Cd5STe3Se (Pm)

Cd5STe3Se was derived from Cd5STe4 (R3m) by replacing 25% of the Te by Se in an ordered pattern.

The geometry is from r2SCAN (VASP, 450 eV cutoff) under symmetry constraints. Single-point runs followed with the hybrid HSE06 (VASP). Values from PBEsol (VASP) follow a separate relaxation.

Computing times, on virtual CPUs of a shared Intel Xeon server
Method | k-points | One run
r2SCAN (VASP) | 5×3×1 | not given
r2SCAN (GPAW) | 5×3×1 | 28 min on 8 CPUs
PBEsol (VASP) | 5×3×1 | not given
r2SCAN+SOC (VASP) | 5×3×1 | not given
HSE06 (VASP) | 3×2×1 | not given
One run is the wall time to compute the 20-atom cell from scratch, at fixed geometry with those k-points, plus any analysis of its bands, orbitals and charges, which differs between methods.

Spin-orbit coupling is left out of the properties listed below, though the crystal holds Te. The formation energy's elemental references include the S8 molecule.

The crystal is monoclinic (Pm). Its primitive cell in fractional coordinates:
a, b, c = 4.49, 7.753, 18.482 Å; α, β, γ = 97.91°, 90°, 90°
S 0 0.0476 0.1522
S 0.5 0.5521 0.1471
Cd 0 0.9902 0.0129
Cd 0.5 0.5153 0.0078
Cd 0 0.3962 0.1821
Cd 0.5 0.8936 0.1878
Cd 0 0.8011 0.4041
Cd 0.5 0.2979 0.391
Cd 0 0.1893 0.5979
Cd 0.5 0.7093 0.5976
Cd 0 0.6062 0.8134
Cd 0.5 0.1015 0.8075
Te 0 0.452 0.337
Te 0.5 0.9419 0.3427
Te 0.5 0.3501 0.5446
Te 0 0.2532 0.7522
Te 0.5 0.7487 0.7525
Te 0.5 0.1531 0.9607
Se 0 0.8483 0.5497
Se 0 0.6524 0.9594

Method | Band gap (eV) | Formation energy (eV/atom) | Volume per atom (Å³) | Harmonic-mean electron mass (m_e)
r2SCAN | 0.67 | −0.614 | 31.86 | 0.098
HSE06 | 1.09 | n/a | n/a | n/a
PBEsol | 0.19 | −0.430 | 30.99 | n/a

In r2SCAN the gap is direct in this ordered cell; the valence edge is mainly Te p.

At 0 K, the machine-learned potential PET-OMat-S finds no imaginary vibration in a supercell of 80 atoms. Its r2SCAN energy of mixing from Cd5STe4 and Cd5SSe4 in the Cm structure is +8 meV/atom.